Relaxed structures: TaC

In TaC, every C atom was replaced by B or Si. Each began in the structure of TaC, and the atoms and the lattice relaxed within its symmetry.

TaB (Fm-3m), relaxed in PBEsol:
{"group": "Fm-3m", "cell": {"a": 4.561}, "sites": [["B", "4b", 0, 0, 0.5], ["Ta", "4a", 0, 0, 0]]}

TaSi (Fm-3m), unstable to distortion according to a learned potential, relaxed in PBEsol:
{"group": "Fm-3m", "cell": {"a": 5.101}, "sites": [["Si", "4b", 0, 0, 0.5], ["Ta", "4a", 0, 0, 0]]}

TaB (Fm-3m), held on the lattice of TaC, relaxed in PBEsol:
{"group": "Fm-3m", "cell": {"a": 4.44}, "sites": [["B", "4b", 0, 0, 0.5], ["Ta", "4a", 0, 0, 0]]}
